Relaxed structures: Hf2FeCu

In Hf2FeCu, every Hf atom was replaced by Ti or Ta. Each began in the structure of Hf2FeCu, and the atoms and the lattice relaxed within its symmetry.

Hf2FeCu (P4/mmm), relaxed in PBEsol (our DFT code):
{"group": "P4/mmm", "cell": {"a": 3.098, "c": 6.515}, "sites": [["Cu", "1d", 0.5, 0.5, 0.5], ["Fe", "1c", 0.5, 0.5, 0], ["Hf", "2g", 0, 0, 0.2397]]}

Hf2FeCu (P4/mmm), relaxed in AM05 (Quantum ESPRESSO):
{"group": "P4/mmm", "cell": {"a": 3.099, "c": 6.482}, "sites": [["Cu", "1d", 0.5, 0.5, 0.5], ["Fe", "1c", 0.5, 0.5, 0], ["Hf", "2g", 0, 0, 0.2398]]}

Hf2FeCu (P4/mmm), relaxed in r2SCAN-L (VASP):
{"group": "P4/mmm", "cell": {"a": 3.126, "c": 6.572}, "sites": [["Cu", "1d", 0.5, 0.5, 0.5], ["Fe", "1c", 0.5, 0.5, 0], ["Hf", "2g", 0, 0, 0.2399]]}

Hf2FeCu (P4/mmm), relaxed in HSE06 (our DFT code):
{"group": "P4/mmm", "cell": {"a": 3.145, "c": 6.551}, "sites": [["Cu", "1d", 0.5, 0.5, 0.5], ["Fe", "1c", 0.5, 0.5, 0], ["Hf", "2g", 0, 0, 0.2409]]}

Hf2FeCu (P4/mmm), relaxed in HISS (our DFT code):
{"group": "P4/mmm", "cell": {"a": 3.154, "c": 6.504}, "sites": [["Cu", "1d", 0.5, 0.5, 0.5], ["Fe", "1c", 0.5, 0.5, 0], ["Hf", "2g", 0, 0, 0.2417]]}

Ti2FeCu (P4/mmm), relaxed in r2SCAN (our DFT code):
{"group": "P4/mmm", "cell": {"a": 2.948, "c": 6.194}, "sites": [["Cu", "1d", 0.5, 0.5, 0.5], ["Fe", "1c", 0.5, 0.5, 0], ["Ti", "2g", 0, 0, 0.2376]]}

Ti2FeCu (P4/mmm), relaxed in PBEsol (our DFT code):
{"group": "P4/mmm", "cell": {"a": 2.922, "c": 6.184}, "sites": [["Cu", "1d", 0.5, 0.5, 0.5], ["Fe", "1c", 0.5, 0.5, 0], ["Ti", "2g", 0, 0, 0.2364]]}

Ti2FeCu (P4/mmm), relaxed in AM05 (Quantum ESPRESSO):
{"group": "P4/mmm", "cell": {"a": 2.919, "c": 6.172}, "sites": [["Cu", "1d", 0.5, 0.5, 0.5], ["Fe", "1c", 0.5, 0.5, 0], ["Ti", "2g", 0, 0, 0.2365]]}

Ti2FeCu (P4/mmm), relaxed in r2SCAN-L (VASP):
{"group": "P4/mmm", "cell": {"a": 2.954, "c": 6.224}, "sites": [["Cu", "1d", 0.5, 0.5, 0.5], ["Fe", "1c", 0.5, 0.5, 0], ["Ti", "2g", 0, 0, 0.237]]}

Ti2FeCu (P4/mmm), relaxed in HSE06 (our DFT code):
{"group": "P4/mmm", "cell": {"a": 2.951, "c": 6.191}, "sites": [["Cu", "1d", 0.5, 0.5, 0.5], ["Fe", "1c", 0.5, 0.5, 0], ["Ti", "2g", 0, 0, 0.2369]]}

Ti2FeCu (P4/mmm), relaxed in HISS (our DFT code):
{"group": "P4/mmm", "cell": {"a": 2.974, "c": 6.06}, "sites": [["Cu", "1d", 0.5, 0.5, 0.5], ["Fe", "1c", 0.5, 0.5, 0], ["Ti", "2g", 0, 0, 0.239]]}

Ta2FeCu (P4/mmm), spin-polarized, relaxed in PBEsol (our DFT code):
{"group": "P4/mmm", "cell": {"a": 3.049, "c": 6.148}, "sites": [["Cu", "1d", 0.5, 0.5, 0.5], ["Fe", "1c", 0.5, 0.5, 0], ["Ta", "2g", 0, 0, 0.242]]}

Ta2FeCu (P4/mmm), spin-polarized, relaxed in AM05 (Quantum ESPRESSO):
{"group": "P4/mmm", "cell": {"a": 3.034, "c": 6.169}, "sites": [["Cu", "1d", 0.5, 0.5, 0.5], ["Fe", "1c", 0.5, 0.5, 0], ["Ta", "2g", 0, 0, 0.2417]]}

Ta2FeCu (P4/mmm), spin-polarized, relaxed in r2SCAN-L (VASP):
{"group": "P4/mmm", "cell": {"a": 3.11, "c": 6.111}, "sites": [["Cu", "1d", 0.5, 0.5, 0.5], ["Fe", "1c", 0.5, 0.5, 0], ["Ta", "2g", 0, 0, 0.2438]]}

Ta2FeCu (P4/mmm), spin-polarized, relaxed in HSE06 (our DFT code):
{"group": "P4/mmm", "cell": {"a": 3.137, "c": 6.051}, "sites": [["Cu", "1d", 0.5, 0.5, 0.5], ["Fe", "1c", 0.5, 0.5, 0], ["Ta", "2g", 0, 0, 0.2464]]}

Ta2FeCu (P4/mmm), spin-polarized, relaxed in HISS (our DFT code):
{"group": "P4/mmm", "cell": {"a": 3.133, "c": 6.025}, "sites": [["Cu", "1d", 0.5, 0.5, 0.5], ["Fe", "1c", 0.5, 0.5, 0], ["Ta", "2g", 0, 0, 0.2465]]}

Ta2FeCu (P4/mmm), held on the lattice of Hf2FeCu, spin-polarized, relaxed in r2SCAN (our DFT code):
{"group": "P4/mmm", "cell": {"a": 3.12, "c": 6.564}, "sites": [["Cu", "1d", 0.5, 0.5, 0.5], ["Fe", "1c", 0.5, 0.5, 0], ["Ta", "2g", 0, 0, 0.2396]]}

Ta2FeCu (P4/mmm), held on the lattice of Hf2FeCu, spin-polarized, relaxed in PBEsol (our DFT code):
{"group": "P4/mmm", "cell": {"a": 3.098, "c": 6.515}, "sites": [["Cu", "1d", 0.5, 0.5, 0.5], ["Fe", "1c", 0.5, 0.5, 0], ["Ta", "2g", 0, 0, 0.2372]]}

Ta2FeCu (P4/mmm), held on the lattice of Hf2FeCu, spin-polarized, relaxed in AM05 (Quantum ESPRESSO):
{"group": "P4/mmm", "cell": {"a": 3.099, "c": 6.483}, "sites": [["Cu", "1d", 0.5, 0.5, 0.5], ["Fe", "1c", 0.5, 0.5, 0], ["Ta", "2g", 0, 0, 0.2376]]}

Ta2FeCu (P4/mmm), held on the lattice of Hf2FeCu, spin-polarized, relaxed in r2SCAN-L (VASP):
{"group": "P4/mmm", "cell": {"a": 3.126, "c": 6.572}, "sites": [["Cu", "1d", 0.5, 0.5, 0.5], ["Fe", "1c", 0.5, 0.5, 0], ["Ta", "2g", 0, 0, 0.2383]]}

Ta2FeCu (P4/mmm), held on the lattice of Hf2FeCu, spin-polarized, relaxed in HSE06 (our DFT code) (doubtful):
{"group": "P4/mmm", "cell": {"a": 3.145, "c": 6.552}, "sites": [["Cu", "1d", 0.5, 0.5, 0.5], ["Fe", "1c", 0.5, 0.5, 0], ["Ta", "2g", 0, 0, 0.2457]]}

Ta2FeCu (P4/mmm), held on the lattice of Hf2FeCu, spin-polarized, relaxed in HISS (our DFT code) (doubtful):
{"group": "P4/mmm", "cell": {"a": 3.154, "c": 6.503}, "sites": [["Cu", "1d", 0.5, 0.5, 0.5], ["Fe", "1c", 0.5, 0.5, 0], ["Ta", "2g", 0, 0, 0.2545]]}
